Computed properties of B6P3AsSb2 (Pm)

This crystal was built from Ga6P3AsSb2 (Pm; itself made from GaP by substitution) by replacing Ga by B.

Method
We optimised the atoms and lattice with plane-wave PBEsol in VASP, keeping the symmetry. We then ran the hybrid r2SCAN0 (VASP) and r2SCAN+rVV10 (VASP) on the result. For comparison we relaxed it with the machine-learned potential SevenNet-0.

Computing times, on virtual CPUs of a shared server
Method | k-points | One run
PBEsol (VASP) | 4×7×3 | 69 s on 1 CPU
r2SCAN+rVV10 (VASP) | 4×7×3 | 6.5 min on 1 CPU
r2SCAN0 (VASP) | 2×4×2 | 3.4 min on 2 CPUs
SevenNet-0 | n/a | under 1 s on 1 CPU
One run is the wall time to compute the 12-atom cell from scratch, at fixed geometry with those k-points, plus any analysis of its bands, orbitals and charges, which differs between methods.

The r2SCAN0 k-mesh misses a band edge, which was reached by a step of 0.12 eV along the PBEsol bands. The formation energy's elemental references include orthorhombic P.

Structure
The crystal is monoclinic, Pm (No. 6), with a = 5.900 Å, b = 3.395 Å, c = 8.317 Å, β = 90.0°. Its sites are P 1b (0.507, 1/2, 0.237), 1a (0.992, 0, 0.253), 1a (0.673, 0, 0.922); B 1a (0.971, 0, 0.020), 1b (0.528, 1/2, 0.002), 1a (0.336, 0, 0.303), 1b (0.150, 1/2, 0.662), 1b (0.829, 1/2, 0.332), 1a (0.683, 0, 0.684); As 1b (0.829, 1/2, 0.586); Sb 1a (0.339, 0, 0.574), 1b (0.164, 1/2, 0.926).

Properties
Property | Method and value
Band gap (eV) | PBEsol gives 0.40, r2SCAN0 gives 1.92, r2SCAN+rVV10 gives 0.60
Formation energy (eV/atom) | PBEsol gives 0.010, SevenNet-0 gives −0.016
Volume per atom (Å³) | PBEsol gives 13.88, SevenNet-0 gives 14.27
Bulk modulus (GPa) | SevenNet-0 gives 127
Harmonic-mean hole mass (m_e) | PBEsol gives 0.26

In PBEsol the gap is indirect; the valence edge is mainly B p and Sb p.

Stability
At 0 K, SevenNet-0 finds no imaginary vibration in a supercell of 24 atoms.